Relaxed structures: SrSiO3

In SrSiO3, one Si atom in 6 (site 2 of 2) was replaced by Ni or Nb. All runs used one cell of 30 atoms, in which the atoms and the lattice relaxed.

SrSiO3 (C2/c), relaxed in r2SCAN0:
{"group": "C2/c", "cell": {"a": 12.292, "b": 7.122, "c": 10.847, "beta": 111.59}, "sites": [["O", "4e", 0, 0.3694, 0.25], ["O", "8f", 0.0471, 0.0659, 0.8889], ["O", "8f", 0.1062, 0.311, 0.7481], ["O", "8f", 0.1269, 0.4081, 0.1053], ["O", "8f", 0.222, 0.406, 0.3842], ["Si", "4e", 0, 0.1688, 0.75], ["Si", "8f", 0.1237, 0.4581, 0.2462], ["Sr", "4c", 0.25, 0.25, 0], ["Sr", "8f", 0.0869, 0.2402, 0.4991]]}

Ni substituting for Si (site 2 of 2) in SrSiO3 (C2/c), 1 in 6, spin-polarized, relaxed in HSE06:
30
Lattice="6.2774 -3.6422 -0.0039 6.2521 3.5984 -0.0062 -4.0738 0.011 10.0576" pbc="T T T"
Sr 5.105 -1.919 0.026
Sr 7.33 1.93 0.004
O 7.46 -0.718 0.898
O 3 -0.642 1.14
O 5.165 3.117 1.093
O 5.159 -1.083 2.518
Ni 6.892 -0.378 2.462
O 3.948 1.329 2.531
O 6.638 1.477 2.485
Si 5.253 2.372 2.504
Si 3.69 -0.325 2.551
O 5.221 3.121 3.917
O 7.519 -0.729 3.997
O 3.039 -0.635 3.979
Sr 5.282 -1.929 5.004
Sr 1.072 -1.743 5.005
Sr 3.223 1.852 5.073
O 3.2 -3.14 6.135
O 5.378 0.66 6.096
O 0.972 0.66 6.186
Si 3.204 -2.39 7.537
O 1.882 -1.375 7.549
O 4.534 -1.376 7.519
Si 4.754 0.28 7.512
O 3.206 0.917 7.533
Si 1.659 0.28 7.571
O 3.229 -3.135 8.941
O 5.408 0.654 8.912
O 1.054 0.641 8.998
Sr -0.868 1.754 10.013

Ni substituting for Si (site 2 of 2) in SrSiO3 (C2/c), 1 in 6, spin-polarized, relaxed in PBEsol:
30
Lattice="6.2286 -3.6115 -0.0055 6.2048 3.5705 -0.008 -4.0453 0.0098 10.0325" pbc="T T T"
Sr 5.097 -1.879 0.024
Sr 7.268 1.876 0.003
O 7.381 -0.695 0.839
O 2.963 -0.647 1.122
O 5.13 3.107 1.071
Ni 6.858 -0.382 2.449
O 5.121 -1.094 2.509
Si 3.644 -0.325 2.544
O 3.884 1.34 2.524
O 6.607 1.478 2.481
Si 5.206 2.374 2.498
O 5.184 3.111 3.926
O 7.454 -0.716 4.024
O 3.014 -0.639 3.991
Sr 5.252 -1.887 4.991
Sr 1.068 -1.755 4.991
Sr 3.191 1.828 5.058
O 3.177 -3.131 6.098
O 0.955 0.66 6.146
O 5.346 0.656 6.059
Si 3.181 -2.393 7.518
O 1.844 -1.38 7.53
O 4.523 -1.38 7.503
Si 1.63 0.284 7.548
Si 4.734 0.285 7.493
O 3.181 0.933 7.516
O 3.205 -3.134 8.935
O 5.387 0.659 8.904
O 1.025 0.643 8.988
Sr -0.883 1.751 9.994

Ni substituting for Si (site 2 of 2) in SrSiO3 (C2/c), 1 in 6, spin-polarized, relaxed in r2SCAN:
30
Lattice="6.254 -3.6277 -0.0031 6.2283 3.5834 -0.006 -4.0577 0.0102 10.0722" pbc="T T T"
Sr 5.109 -1.896 0.025
Sr 7.299 1.893 0.002
O 7.415 -0.701 0.862
O 2.978 -0.646 1.147
O 5.147 3.113 1.095
O 5.14 -1.079 2.522
Ni 6.878 -0.381 2.46
O 3.92 1.332 2.536
O 6.615 1.474 2.493
Si 5.228 2.373 2.51
Si 3.667 -0.323 2.557
O 5.203 3.117 3.926
O 7.489 -0.722 4.021
O 3.029 -0.637 3.993
Sr 5.273 -1.903 5.014
Sr 1.074 -1.758 5.015
Sr 3.206 1.837 5.082
O 3.188 -3.137 6.142
O 5.363 0.652 6.1
O 0.967 0.662 6.194
Si 3.194 -2.393 7.549
O 4.525 -1.378 7.533
Si 4.746 0.278 7.524
O 3.197 0.916 7.548
O 1.871 -1.376 7.561
Si 1.649 0.28 7.583
O 5.405 0.654 8.923
O 3.219 -3.138 8.955
O 1.044 0.639 9.013
Sr -0.877 1.754 10.03

Ni substituting for Si (site 2 of 2) in SrSiO3 (C2/c), 1 in 6, spin-polarized, relaxed in r2SCAN+rVV10:
30
Lattice="6.2168 -3.6063 -0.003 6.1918 3.5631 -0.0061 -4.0336 0.0096 10.0567" pbc="T T T"
Sr 5.085 -1.875 0.024
Sr 7.252 1.873 0.001
O 7.369 -0.694 0.851
O 2.954 -0.647 1.143
O 5.119 3.102 1.089
O 5.112 -1.081 2.518
Ni 6.846 -0.382 2.455
O 3.888 1.33 2.531
O 6.585 1.469 2.491
Si 5.198 2.368 2.506
Si 3.64 -0.324 2.554
O 5.173 3.107 3.924
O 7.45 -0.72 4.018
O 3.01 -0.635 3.993
Sr 5.239 -1.884 5.007
Sr 1.067 -1.749 5.008
Sr 3.191 1.82 5.074
O 3.167 -3.127 6.128
O 5.337 0.648 6.086
O 0.953 0.663 6.181
Si 3.174 -2.388 7.537
O 1.851 -1.373 7.549
O 4.506 -1.376 7.523
Si 4.725 0.279 7.513
O 3.178 0.918 7.537
Si 1.631 0.282 7.57
O 3.199 -3.128 8.946
O 5.381 0.655 8.912
O 1.032 0.637 9.004
Sr -0.876 1.744 10.017

Ni substituting for Si (site 2 of 2) in SrSiO3 (C2/c), 1 in 6, spin-polarized, relaxed in r2SCAN0:
30
Lattice="6.2413 -3.6208 -0.0029 6.2131 3.5721 -0.0058 -4.0483 0.0117 10.0088" pbc="T T T"
Sr 5.08 -1.901 0.025
Sr 7.281 1.905 0.002
O 7.416 -0.712 0.889
O 2.978 -0.643 1.139
O 5.133 3.099 1.089
Ni 6.85 -0.376 2.448
O 5.13 -1.072 2.506
Si 3.667 -0.327 2.54
O 3.926 1.318 2.519
O 6.594 1.463 2.473
Si 5.222 2.358 2.493
O 5.19 3.101 3.9
O 7.482 -0.73 3.97
O 3.024 -0.632 3.965
Sr 5.251 -1.91 4.982
Sr 1.067 -1.736 4.983
Sr 3.205 1.831 5.046
O 3.174 -3.127 6.107
O 5.351 0.646 6.065
O 0.965 0.662 6.16
Si 3.181 -2.381 7.502
O 1.871 -1.366 7.512
O 4.504 -1.373 7.482
Si 1.65 0.28 7.536
Si 4.73 0.272 7.476
O 3.191 0.906 7.496
O 3.207 -3.117 8.901
O 5.38 0.644 8.869
O 1.054 0.636 8.959
Sr -0.864 1.743 9.966

Nb substituting for Si (site 2 of 2) in SrSiO3 (C2/c), 1 in 6, spin-polarized, relaxed in HSE06:
30
Lattice="6.3044 -3.6639 0.0023 6.241 3.5545 -0.0048 -4.0726 0.0254 10.2539" pbc="T T T"
O 7.555 -0.807 0.787
O 5.129 3.116 1.131
O 2.967 -0.642 1.176
Nb 7.018 -0.484 2.515
O 6.546 1.441 2.526
O 5.112 -1.024 2.58
Si 3.622 -0.304 2.6
O 3.86 1.361 2.579
Si 5.19 2.382 2.552
O 2.973 -0.626 4.025
O 5.195 3.118 3.972
O 7.584 -0.817 4.23
Sr 5.338 -1.958 5.175
Sr 1.092 -1.754 5.155
Sr 3.231 1.828 5.215
O 5.374 0.616 6.221
O 3.274 -3.13 6.269
O 0.954 0.591 6.367
Si 3.252 -2.42 7.691
O 1.919 -1.419 7.716
O 4.575 -1.393 7.704
Si 1.677 0.233 7.738
Si 4.773 0.265 7.657
O 3.216 0.883 7.676
O 5.446 0.684 9.032
O 3.272 -3.207 9.07
O 1.088 0.597 9.174
Sr 1.068 -1.914 10.243
Sr -0.859 1.729 10.158
Sr 3.27 1.89 10.217

Nb substituting for Si (site 2 of 2) in SrSiO3 (C2/c), 1 in 6, spin-polarized, relaxed in PBEsol:
30
Lattice="6.1504 -3.5615 -0.0023 6.1768 3.6071 -0.0058 -4.0065 -0.0198 10.2635" pbc="T T T"
O 7.242 -0.599 0.729
O 5.096 3.14 1.119
O 2.934 -0.618 1.16
Nb 6.773 -0.318 2.513
O 6.707 1.636 2.536
O 5.049 -1.239 2.566
Si 3.607 -0.356 2.599
O 3.992 1.286 2.586
Si 5.222 2.436 2.56
O 5.152 3.138 4.004
O 2.976 -0.621 4.055
O 7.332 -0.626 4.258
Sr 5.184 -1.868 5.179
Sr 1.06 -1.741 5.193
Sr 3.165 1.848 5.177
O 5.291 0.698 6.23
O 3.167 -3.095 6.279
O 0.935 0.633 6.301
Si 3.164 -2.366 7.704
O 1.819 -1.365 7.719
O 4.492 -1.339 7.699
Si 1.594 0.301 7.722
Si 4.69 0.327 7.669
O 3.135 0.967 7.687
O 3.173 -3.116 9.115
O 0.971 0.672 9.147
O 5.345 0.724 9.073
Sr 1.03 -1.875 10.212
Sr -0.884 1.755 10.246
Sr 3.227 1.913 10.193

Nb substituting for Si (site 2 of 2) in SrSiO3 (C2/c), 1 in 6, spin-polarized, relaxed in r2SCAN:
30
Lattice="6.1883 -3.5857 -0.0004 6.2023 3.6097 -0.0044 -4.0243 -0.0135 10.3071" pbc="T T T"
O 7.297 -0.624 0.729
O 5.108 3.144 1.144
O 2.946 -0.619 1.186
Nb 6.84 -0.349 2.522
O 6.697 1.614 2.547
O 5.069 -1.208 2.58
Si 3.626 -0.351 2.612
O 4.016 1.282 2.599
Si 5.235 2.431 2.572
O 5.168 3.143 4.003
O 2.985 -0.62 4.055
O 7.382 -0.649 4.279
Sr 5.222 -1.885 5.204
Sr 1.067 -1.751 5.213
Sr 3.181 1.852 5.211
O 3.188 -3.102 6.322
O 5.31 0.684 6.27
O 0.946 0.629 6.356
Si 3.184 -2.372 7.738
O 4.503 -1.343 7.735
Si 4.708 0.315 7.702
O 3.156 0.943 7.724
O 1.851 -1.367 7.755
Si 1.617 0.289 7.761
O 3.195 -3.131 9.135
O 5.373 0.717 9.091
O 0.994 0.662 9.178
Sr 3.241 1.918 10.24
Sr 1.037 -1.885 10.26
Sr -0.88 1.758 10.273

Nb substituting for Si (site 2 of 2) in SrSiO3 (C2/c), 1 in 6, spin-polarized, relaxed in r2SCAN+rVV10:
30
Lattice="6.2517 -3.6338 -0.0008 6.1848 3.5183 -0.009 -4.0432 0.0259 10.2419" pbc="T T T"
O 7.494 -0.796 0.742
O 5.086 3.095 1.122
O 2.923 -0.647 1.175
Nb 7 -0.502 2.504
O 6.467 1.408 2.529
Si 5.126 2.372 2.548
O 5.079 -0.986 2.567
Si 3.576 -0.296 2.596
O 3.771 1.378 2.574
O 2.962 -0.632 4.037
O 5.146 3.102 3.973
O 7.535 -0.827 4.236
Sr 1.081 -1.751 5.143
Sr 5.275 -1.913 5.155
Sr 3.213 1.789 5.217
O 3.228 -3.121 6.249
O 5.342 0.599 6.205
O 0.931 0.605 6.35
Si 4.745 0.255 7.648
Si 3.211 -2.421 7.677
O 1.881 -1.415 7.698
O 4.541 -1.401 7.689
Si 1.649 0.237 7.722
O 3.192 0.881 7.667
O 5.417 0.667 9.026
O 3.229 -3.197 9.062
O 1.073 0.595 9.168
Sr -0.856 1.714 10.133
Sr 1.078 -1.878 10.234
Sr 3.22 1.84 10.205

Nb substituting for Si (site 2 of 2) in SrSiO3 (C2/c), 1 in 6, spin-polarized, relaxed in r2SCAN0:
30
Lattice="6.2543 -3.6336 0.001 6.1935 3.5288 -0.0059 -4.0429 0.0242 10.2262" pbc="T T T"
O 7.485 -0.785 0.758
O 5.092 3.096 1.132
O 2.937 -0.641 1.18
Nb 6.984 -0.486 2.503
O 6.496 1.429 2.523
Si 5.149 2.369 2.546
O 5.08 -1.012 2.566
Si 3.595 -0.304 2.593
O 3.826 1.353 2.572
O 2.963 -0.627 4.018
O 5.154 3.1 3.96
O 7.525 -0.804 4.226
Sr 1.081 -1.748 5.142
Sr 5.285 -1.926 5.157
Sr 3.208 1.805 5.205
O 5.334 0.61 6.206
O 3.237 -3.111 6.254
O 0.945 0.598 6.348
Si 4.738 0.261 7.638
Si 3.219 -2.406 7.669
O 1.898 -1.405 7.691
O 4.534 -1.385 7.679
Si 1.658 0.237 7.714
O 3.192 0.877 7.658
O 3.237 -3.183 9.044
O 5.411 0.674 9.005
O 1.074 0.597 9.144
Sr -0.855 1.72 10.126
Sr 1.068 -1.887 10.213
Sr 3.235 1.864 10.188
